Crystal record: CaCo3Ir4O12 (Im-3)

The starting structure is that of CaCu3Ir4O12 (Im-3), with Cu replaced by Co.

VASP relaxed the atoms and the lattice in PBE+U, with PBE PAW potentials (O, Ca_pv, Co, Ir), a 520 eV cutoff, Gaussian smearing of 0.05 eV, U = 3.32 eV on Co d and 4×4×4 k-points along the computed cell's own vectors. r2SCAN was run once at that geometry, with no U, from the same starting spins. The spins are collinear and spin–orbit coupling is left out, so no moment has an orbital part. An atom's moment is the part within a sphere round it, so the atoms' moments needn't add up to the cell's. In a test, such moments on V to Ni lay typically 0.2 to 0.4 μB from measured ordered moments. In a test, a search of spin orders like the one below ended with antiparallel spins for three in four known antiferromagnets, and with parallel ones for seven in eight ferromagnets.

Computing times, on virtual CPUs of a shared Intel Xeon server
Method | k-points | Work | Runs | Total CPU time
PBE+U (VASP) | 4×4×4 | 1 cell of 20 atoms, relaxed | 11 | 4.7 h
r2SCAN (VASP) | 4×4×4 | 1 cell of 20 atoms, fixed geometry | 1 | 23 min
A total includes any relaxation, mostly from another method's geometry, and further runs for band edges, spin states, other properties or references, whose cells and meshes can differ.

In a metal, r2SCAN tends to overstate moments. The PBE+U formation energy is against the pure elements, each relaxed by the same method but with no U on Co. It includes the fitted corrections of Wang et al. (2021) that the Materials Project uses: −0.687 eV for each O and −1.638 eV for each Co. In a test on known compounds, such values lay typically 0.05 eV per atom from measured enthalpies, and over 0.18 in one case of ten. It doesn't show whether the crystal is stable against other compounds.

The crystal is cubic (Im-3). Its 20-atom cell in POSCAR format:
CaCo3Ir4O12
1.0
-3.7886 3.7886 3.7886
3.7886 -3.7886 3.7886
3.7886 3.7886 -3.7886
O Ca Co Ir
12 1 3 4
Direct
0.6919 0.8264 0.5184
0.6919 0.1736 0.8655
0.3081 0.8264 0.1345
0.3081 0.1736 0.4816
0.8264 0.5184 0.6919
0.1736 0.8655 0.6919
0.8264 0.1345 0.3081
0.1736 0.4816 0.3081
0.5184 0.6919 0.8264
0.8655 0.6919 0.1736
0.1345 0.3081 0.8264
0.4816 0.3081 0.1736
0 0 0
0.5 0 0.5
0 0.5 0.5
0.5 0.5 0
0 0 0.5
0.5 0 0
0 0.5 0
0.5 0.5 0.5

Spin moments in μB, in the same order of atoms:
PBE+U: −0.05 −0.05 −0.05 −0.05 −0.05 −0.05 −0.05 −0.05 −0.05 −0.05 −0.05 −0.05 0.03 2.51 2.51 2.51 −0.47 −0.47 −0.47 −0.47
r2SCAN: −0.03 −0.03 −0.03 −0.03 −0.03 −0.03 −0.03 −0.03 −0.03 −0.03 −0.03 −0.03 0.03 2.27 2.27 2.27 −0.39 −0.39 −0.39 −0.39

Property | Method and value
Net spin moment of the 20-atom cell | PBE+U gives 5.07 μB, r2SCAN gives 5.00 μB
Formation energy | PBE+U gives −1.378 eV/atom
Volume | PBE+U gives 10.88 Å³ per atom

In PBE+U the state given has antiparallel spins that don't cancel, and no gap or one of under 0.1 eV. Its spins started with sizes of 4 μB on Co and 1 μB on Ir. The crystal was first relaxed from a start with parallel spins, and two other patterns of signs were then tried at that geometry. The lower lay 306 meV per atom of Co or Ir below the first state, so it was relaxed in its turn and is the one given. The first had parallel spins, with a net moment of 12.36 μB for this cell. An order that wasn't tried may lie lower. The relaxation kept the symmetry of the atoms and their starting spins. Any distortions of under 0.02 Å were then averaged out.